HgZn3SeTe2S (Pm)

HgZn3SeTe2S was modelled from HgZn3SeTe3 (Pmm2; itself made from ZnTe by substitution) by replacing 33.3% of the Te by S in an ordered pattern.

Structure relaxed by HSE06 in our DFT code. Also run on that structure: rMGGAC (VASP). Relaxed separately: r2SCAN (our DFT code) and the machine-learned potential PET-OMat-S.

Computing times, on virtual CPUs of a shared AMD EPYC server
Method | k-points | One run
HSE06 (our DFT code) | 6×3×4 | 1.8 min on 2 CPUs
r2SCAN (our DFT code) | 6×3×4 | 77 s on 1 CPU
rMGGAC (VASP) | 6×3×4 | not given
LAK (VASP) | 6×3×4 | not given
RS-DDH (VASP) | 3×2×2 | not given
PET-OMat-S | n/a | under 1 s on 1 CPU
One run is the wall time to compute the 8-atom cell from scratch, at fixed geometry with those k-points, plus any analysis of its bands, orbitals and charges, which differs between methods. One run of RS-DDH (VASP) leaves out the run for its permittivity.

Spin-orbit coupling is left out of the properties listed below, though the crystal holds Hg and Te. The formation energy's elemental references include the S8 molecule. rMGGAC is the meta-GGA MGGAC with a revised correlation, which also depends on the kinetic energy density.

Monoclinic, Pm (No. 6), with a = 5.923 Å, b = 4.199 Å, c = 8.490 Å, β = 90.3°
Zn 1a (0.490, 0, 0.021), 1b (0.968, 1/2, 0.228), 1b (0.024, 1/2, 0.771)
Se 1b (0.256, 1/2, 0.014)
S 1a (0.760, 0, 0.226)
Te 1b (0.217, 1/2, 0.490), 1a (0.757, 0, 0.769)
Hg 1a (0.527, 0, 0.481)

Hg has 1 S at 2.58 and 3 Te at 2.79 Å.

At 0 K, HSE06 finds no imaginary vibration at the zone centre. Its HSE06 energy of mixing from HgZn3SeTe3 and HgZn3SeS3 in the Pmm2 structure is +17 meV/atom.

Property | Method and value
Band gap (eV) | HSE06 gives 1.03, r2SCAN gives 0.61, rMGGAC gives 1.34
Formation energy (eV/atom) | HSE06 gives −0.613, r2SCAN gives −0.575, PET-OMat-S gives −0.471
Volume per atom (Å³) | HSE06 gives 26.39, r2SCAN gives 26.06, PET-OMat-S gives 27.04
Bulk modulus (GPa) | PET-OMat-S gives 46
Harmonic-mean electron mass (m_e) | r2SCAN gives 0.095
Shear modulus (GPa) | PET-OMat-S gives 22

In HSE06 the gap is nearly direct. WC in the program ABINIT disagrees on the band gap, giving 0.06 eV. The force field Stillinger-Weber disagrees on the bulk modulus, giving 72 GPa.